Computed properties of TiZrS3O (Amm2)

TiZrS3O was modelled from HfZrO4 (Cmmm; itself made from ZrO2 by substitution) by replacing 75% of the O by S in an ordered pattern, then replacing Hf by Ti.

Method
PBE: plane-wave DFT (VASP), gave the structure
SevenNet-l3i5: machine-learned potential, relaxed for itself

Computing times, on virtual CPUs of a shared server
Method | k-points | One run
PBE (VASP) | 11×7×7 | 2 min on 1 CPU
r2SCAN (VASP) | 11×7×7 | 3.9 min on 2 CPUs
SevenNet-l3i5 | n/a | under 1 s on 1 CPU
One run is the wall time to compute the 6-atom cell from scratch, at fixed geometry with those k-points, plus any analysis of its bands, orbitals and charges, which differs between methods.

A machine-learned potential finds that this structure, once disturbed, distorts and gains at least 23 meV per atom. The density of states is a broadened average over interpolated bands, and can be 20% or more from the value at the Fermi level itself. The orbitals' densities at the program's own Fermi level add up to more than the PBE density of states. Two such values in three are over 10% too low, and some by half. The formation energy's elemental references include the S8 molecule.

Structure
The crystal is orthorhombic (Amm2). Its primitive cell in POSCAR format:
TiZrS3O
1.0
0 0 -3.3971
-4.3047 3.7895 0
4.3047 3.7895 0
S O Zr Ti
3 1 1 1
Direct
0 0.2938 0.7181
0.5 0.1839 0.1839
0 0.7181 0.2938
0.5 0.8156 0.8156
0.5 0.5315 0.5315
0 0.9572 0.9572

Stability
At 0 K, SevenNet-l3i5 finds it unstable, with imaginary vibration at the zone centre (down to 62i cm⁻¹).

Properties
Property | PBE | SevenNet-l3i5
Formation energy (eV/atom) | −1.684 | −1.650
Volume per atom (Å³) | 18.47 | 19.12
Density of states at E_F (states/eV per atom) | 0.07 | n/a

It has no band gap in PBE, and the states at the Fermi level are mainly S p, Ti d and Zr d.